Relaxed structures: Al5N2P3

In Al5N2P3, a fraction x of the P atoms was replaced by Sb. Every composition used one cell of 10 atoms with 3 of these sites, and the atoms and the lattice relaxed.

Al5N2P3 (Imm2), relaxed in SCAN+rVV10 (VASP):
{"group": "Imm2", "cell": {"a": 3.531, "b": 17.779, "c": 4.973}, "sites": [["Al", "2b", 0, 0.5, 0.9506], ["Al", "4d", 0, 0.0991, 0.0542], ["Al", "4d", 0, 0.3192, 0.9663], ["N", "4d", 0, 0.4075, 0.749], ["P", "2a", 0, 0, 0.7495], ["P", "4d", 0, 0.1997, 0.7555]]}

Al5N2P3 (Imm2), relaxed in HISS (our DFT code):
{"group": "Imm2", "cell": {"a": 3.524, "b": 17.749, "c": 4.968}, "sites": [["Al", "2a", 0, 0, 0.9499], ["Al", "4d", 0, 0.1807, 0.9665], ["Al", "4d", 0, 0.4008, 0.0539], ["N", "4d", 0, 0.0926, 0.7494], ["P", "2b", 0, 0.5, 0.7495], ["P", "4d", 0, 0.3003, 0.7555]]}

Al5N2P3 (Imm2), relaxed in WC (SIESTA):
{"group": "Imm2", "cell": {"a": 3.555, "b": 17.902, "c": 5.007}, "sites": [["Al", "2a", 0, 0, 0.0496], ["Al", "4d", 0, 0.1804, 0.0322], ["Al", "4d", 0, 0.4008, 0.9468], ["N", "4d", 0, 0.0924, 0.2526], ["P", "2b", 0, 0.5, 0.2514], ["P", "4d", 0, 0.2997, 0.2429]]}

Al5N2SbP2 (Cm), relaxed in PBEsol (our DFT code):
{"group": "Cm", "cell": {"a": 19.165, "b": 3.553, "c": 5.092, "beta": 105.35}, "sites": [["Al", "2a", 0.0004, 0, 0.0453], ["Al", "2a", 0.097, 0.5, 0.5291], ["Al", "2a", 0.1685, 0, 0.1804], ["Al", "2a", 0.3205, 0.5, 0.9253], ["Al", "2a", 0.4133, 0, 0.3482], ["N", "2a", 0.0888, 0, 0.3351], ["N", "2a", 0.4146, 0.5, 0.1717], ["P", "2a", 0.0044, 0.5, 0.7556], ["P", "2a", 0.1947, 0.5, 0.9271], ["Sb", "2a", 0.2979, 0, 0.5324]]}

Al5N2SbP2 (Cm), relaxed in SCAN+rVV10 (VASP):
{"group": "Cm", "cell": {"a": 19.12, "b": 3.553, "c": 5.085, "beta": 105.35}, "sites": [["Al", "2a", 0.0006, 0, 0.0432], ["Al", "2a", 0.0969, 0.5, 0.5316], ["Al", "2a", 0.1693, 0, 0.1834], ["Al", "2a", 0.3205, 0.5, 0.9245], ["Al", "2a", 0.4128, 0, 0.3454], ["N", "2a", 0.0889, 0, 0.3338], ["N", "2a", 0.4148, 0.5, 0.1697], ["P", "2a", 0.0034, 0.5, 0.7531], ["P", "2a", 0.1944, 0.5, 0.9301], ["Sb", "2a", 0.2984, 0, 0.5352]]}

Al5N2SbP2 (Cm), relaxed in HISS (our DFT code):
{"group": "Cm", "cell": {"a": 19.055, "b": 3.548, "c": 5.085, "beta": 105.39}, "sites": [["Al", "2a", 0.0004, 0, 0.0446], ["Al", "2a", 0.0972, 0.5, 0.532], ["Al", "2a", 0.1694, 0, 0.1833], ["Al", "2a", 0.3205, 0.5, 0.9199], ["Al", "2a", 0.4127, 0, 0.348], ["N", "2a", 0.0891, 0, 0.3336], ["N", "2a", 0.4141, 0.5, 0.1688], ["P", "2a", 0.0038, 0.5, 0.7542], ["P", "2a", 0.1945, 0.5, 0.9305], ["Sb", "2a", 0.2985, 0, 0.5352]]}

Al5N2SbP2 (Cm), relaxed in WC (SIESTA):
{"group": "Cm", "cell": {"a": 19.222, "b": 3.576, "c": 5.129, "beta": 105.42}, "sites": [["Al", "2a", 0.0003, 0, 0.0432], ["Al", "2a", 0.0972, 0.5, 0.5309], ["Al", "2a", 0.1687, 0, 0.1798], ["Al", "2a", 0.3203, 0.5, 0.9219], ["Al", "2a", 0.4132, 0, 0.3501], ["N", "2a", 0.0887, 0, 0.3354], ["N", "2a", 0.4145, 0.5, 0.1718], ["P", "2a", 0.0044, 0.5, 0.7562], ["P", "2a", 0.1947, 0.5, 0.9281], ["Sb", "2a", 0.2979, 0, 0.5326]]}

Al5N2Sb2P (Cm), relaxed in PBEsol (our DFT code):
{"group": "Cm", "cell": {"a": 19.415, "b": 3.564, "c": 5.394, "beta": 106.01}, "sites": [["Al", "2a", 0.0975, 0.5, 0.6776], ["Al", "2a", 0.1813, 0, 0.0964], ["Al", "2a", 0.3309, 0.5, 0.8325], ["Al", "2a", 0.3914, 0, 0.4746], ["Al", "2a", 0.499, 0.5, 0.8911], ["N", "2a", 0.0922, 0, 0.8339], ["N", "2a", 0.404, 0.5, 0.6564], ["P", "2a", 0.303, 0, 0.0703], ["Sb", "2a", 0.2053, 0.5, 0.4715], ["Sb", "2a", 0.4953, 0, 0.2459]]}

Al5N2Sb2P (Cm), relaxed in HISS (our DFT code):
{"group": "Cm", "cell": {"a": 19.282, "b": 3.634, "c": 5.302, "beta": 105.76}, "sites": [["Al", "2a", 0.0007, 0, 0.0985], ["Al", "2a", 0.1075, 0.5, 0.5292], ["Al", "2a", 0.1703, 0, 0.1723], ["Al", "2a", 0.3194, 0.5, 0.8977], ["Al", "2a", 0.4025, 0, 0.3227], ["N", "2a", 0.0953, 0, 0.3418], ["N", "2a", 0.4079, 0.5, 0.1644], ["P", "2a", 0.1973, 0.5, 0.9349], ["Sb", "2a", 0.0035, 0.5, 0.7549], ["Sb", "2a", 0.2957, 0, 0.5337]]}

Al5N2Sb3 (Imm2), relaxed in HISS (our DFT code):
{"group": "Imm2", "cell": {"a": 3.77, "b": 19.105, "c": 5.367}, "sites": [["Al", "2b", 0, 0.5, 0.9167], ["Al", "4d", 0, 0.0965, 0.0857], ["Al", "4d", 0, 0.3309, 0.9464], ["N", "4d", 0, 0.4119, 0.7476], ["Sb", "2a", 0, 0, 0.745], ["Sb", "4d", 0, 0.2003, 0.7644]]}

Al5N2Sb3 (Imm2), relaxed in WC (SIESTA):
{"group": "Imm2", "cell": {"a": 3.708, "b": 19.244, "c": 5.526}, "sites": [["Al", "2a", 0, 0, 0.0923], ["Al", "4d", 0, 0.1694, 0.0556], ["Al", "4d", 0, 0.4037, 0.9112], ["N", "4d", 0, 0.0884, 0.2561], ["Sb", "2b", 0, 0.5, 0.2528], ["Sb", "4d", 0, 0.2997, 0.2296]]}
